Relaxed structures: AgBiSe2

In AgBiSe2, every Ag atom was replaced by Li, Na or Tl. Each began in the structure of AgBiSe2, and the atoms and the lattice relaxed within its symmetry.

AgBiSe2 (R-3m), unstable to distortion according to a learned potential, relaxed in PBE (VASP):
{"group": "R-3m", "cell": {"a": 4.198, "c": 19.857}, "sites": [["Ag", "3a", 0, 0, 0], ["Bi", "3b", 0, 0, 0.5], ["Se", "6c", 0, 0, 0.2544]]}

LiBiSe2 (R-3m), relaxed in PBE (VASP):
{"group": "R-3m", "cell": {"a": 4.14, "c": 19.864}, "sites": [["Bi", "3b", 0, 0, 0.5], ["Li", "3a", 0, 0, 0], ["Se", "6c", 0, 0, 0.2551]]}

NaBiSe2 (R-3m), relaxed in PBE (VASP):
{"group": "R-3m", "cell": {"a": 4.232, "c": 21.371}, "sites": [["Bi", "3b", 0, 0, 0.5], ["Na", "3a", 0, 0, 0], ["Se", "6c", 0, 0, 0.2462]]}

TlBiSe2 (R-3m), relaxed in PBE (VASP):
{"group": "R-3m", "cell": {"a": 4.316, "c": 22.906}, "sites": [["Bi", "3b", 0, 0, 0.5], ["Se", "6c", 0, 0, 0.2388], ["Tl", "3a", 0, 0, 0]]}

NaBiSe2 (R-3m), held on the lattice of AgBiSe2, relaxed in PBE (VASP):
{"group": "R-3m", "cell": {"a": 4.198, "c": 19.857}, "sites": [["Bi", "3b", 0, 0, 0.5], ["Na", "3a", 0, 0, 0], ["Se", "6c", 0, 0, 0.2504]]}
